Relaxed structures: Al6PAs5

In Al6PAs5, every P atom was replaced by N or Sb. Each began in the structure of Al6PAs5, and the atoms and the lattice relaxed within its symmetry.

Al6PAs5 (P3m1), relaxed in LDA (VASP):
{"group": "P3m1", "cell": {"a": 3.968, "c": 19.431}, "sites": [["Al", "1a", 0, 0, 0.3373], ["Al", "1a", 0, 0, 0.8326], ["Al", "1b", "1/3", "2/3", 0.0008], ["Al", "1b", "1/3", "2/3", 0.4961], ["Al", "1c", "2/3", "1/3", 0.169], ["Al", "1c", "2/3", "1/3", 0.6643], ["As", "1a", 0, 0, 0.9583], ["As", "1b", "1/3", "2/3", 0.1265], ["As", "1b", "1/3", "2/3", 0.6218], ["As", "1c", "2/3", "1/3", 0.2946], ["As", "1c", "2/3", "1/3", 0.79], ["P", "1a", 0, 0, 0.4587]]}

Al6SbAs5 (P3m1), relaxed in LDA (VASP):
{"group": "P3m1", "cell": {"a": 4.048, "c": 19.853}, "sites": [["Al", "1a", 0, 0, 0.3239], ["Al", "1a", 0, 0, 0.8353], ["Al", "1b", "1/3", "2/3", 0.5099], ["Al", "1b", "1/3", "2/3", 0.9982], ["Al", "1c", "2/3", "1/3", 0.161], ["Al", "1c", "2/3", "1/3", 0.6723], ["As", "1a", 0, 0, 0.9585], ["As", "1b", "1/3", "2/3", 0.1214], ["As", "1b", "1/3", "2/3", 0.6329], ["As", "1c", "2/3", "1/3", 0.2843], ["As", "1c", "2/3", "1/3", 0.7956], ["Sb", "1a", 0, 0, 0.4567]]}
